Relaxed structures: SiGe

A uniaxial stress strained SiGe along [0001]. Positive strain is tensile. The atoms and the rest of the lattice relaxed, so that the only stress is the imposed one.

SiGe (P63mc), -1.2% uniaxial strain along [0001], relaxed in PBE (GPAW):
{"group": "P6_3mc", "cell": {"a": 3.959, "c": 6.448}, "sites": [["Ge", "2b", "1/3", "2/3", 0.9996], ["Si", "2b", "1/3", "2/3", 0.3754]]}

SiGe (P63mc), -2.4% uniaxial strain along [0001], relaxed in PBE (GPAW):
{"group": "P6_3mc", "cell": {"a": 3.966, "c": 6.37}, "sites": [["Ge", "2b", "1/3", "2/3", 0.9986], ["Si", "2b", "1/3", "2/3", 0.3764]]}

SiGe (P63mc), -3.6% uniaxial strain along [0001], relaxed in PBE (GPAW):
{"group": "P6_3mc", "cell": {"a": 3.974, "c": 6.292}, "sites": [["Ge", "2b", "1/3", "2/3", 0.9975], ["Si", "2b", "1/3", "2/3", 0.3775]]}

SiGe (P63mc), -3.6% uniaxial strain along [0001], other dimensions held, relaxed in PBE (GPAW):
{"group": "P6_3mc", "cell": {"a": 3.953, "c": 6.292}, "sites": [["Ge", "2b", "1/3", "2/3", 0.9979], ["Si", "2b", "1/3", "2/3", 0.3771]]}
